Relaxed structures: Al4P2AsSb

Biaxial strain was applied to Al4P2AsSb in the (001) plane. Positive strain is tensile. Indices refer to the conventional cell of the ordered crystal (Amm2). On the tetragonal axes of the simpler crystal in which As and Sb aren't told apart, (001) is of the type {001}. The atoms and the rest of the lattice relaxed, so that the only stress is the imposed one.

Al4P2AsSb (Amm2), relaxed in rSCAN (VASP):
{"group": "Amm2", "cell": {"a": 4.025, "b": 8.057, "c": 11.4}, "sites": [["Al", "2b", 0.5, 0, 0.4973], ["Al", "2b", 0.5, 0, 0.9842], ["Al", "4d", 0, 0.2402, 0.7591], ["As", "2a", 0, 0, 0.6254], ["P", "4e", 0.5, 0.2488, 0.3749], ["Sb", "2a", 0, 0, 0.1251]]}

Al4P2AsSb (Amm2), -1.5% biaxial strain in the (001) plane, relaxed in rSCAN (VASP):
{"group": "Amm2", "cell": {"a": 3.965, "b": 7.936, "c": 11.56}, "sites": [["Al", "2b", 0.5, 0, 0.4978], ["Al", "2b", 0.5, 0, 0.9839], ["Al", "4d", 0, 0.2404, 0.759], ["As", "2a", 0, 0, 0.6257], ["P", "4e", 0.5, 0.2481, 0.3749], ["Sb", "2a", 0, 0, 0.1248]]}

Al4P2AsSb (Amm2), -0.75% biaxial strain in the (001) plane, relaxed in rSCAN (VASP):
{"group": "Amm2", "cell": {"a": 3.995, "b": 7.997, "c": 11.48}, "sites": [["Al", "2b", 0.5, 0, 0.4975], ["Al", "2b", 0.5, 0, 0.984], ["Al", "4d", 0, 0.2403, 0.7591], ["As", "2a", 0, 0, 0.6256], ["P", "4e", 0.5, 0.2485, 0.3749], ["Sb", "2a", 0, 0, 0.1249]]}

Al4P2AsSb (Amm2), +0.75% biaxial strain in the (001) plane, relaxed in rSCAN (VASP):
{"group": "Amm2", "cell": {"a": 4.056, "b": 8.118, "c": 11.318}, "sites": [["Al", "2b", 0.5, 0, 0.4971], ["Al", "2b", 0.5, 0, 0.9843], ["Al", "4d", 0, 0.24, 0.7592], ["As", "2a", 0, 0, 0.6253], ["P", "4e", 0.5, 0.2491, 0.3749], ["Sb", "2a", 0, 0, 0.1253]]}

Al4P2AsSb (Amm2), +1.5% biaxial strain in the (001) plane, relaxed in rSCAN (VASP):
{"group": "Amm2", "cell": {"a": 4.086, "b": 8.178, "c": 11.235}, "sites": [["Al", "2b", 0.5, 0, 0.4968], ["Al", "2b", 0.5, 0, 0.9845], ["Al", "4d", 0, 0.2398, 0.7592], ["As", "2a", 0, 0, 0.6251], ["P", "4e", 0.5, 0.2495, 0.3748], ["Sb", "2a", 0, 0, 0.1256]]}

Al4P2AsSb (Amm2), +1.5% biaxial strain in the (001) plane, other dimensions held, relaxed in rSCAN (VASP):
{"group": "Amm2", "cell": {"a": 4.086, "b": 8.178, "c": 11.4}, "sites": [["Al", "2b", 0.5, 0, 0.497], ["Al", "2b", 0.5, 0, 0.9846], ["Al", "4d", 0, 0.2402, 0.759], ["As", "2a", 0, 0, 0.6254], ["P", "4e", 0.5, 0.2495, 0.3749], ["Sb", "2a", 0, 0, 0.1252]]}
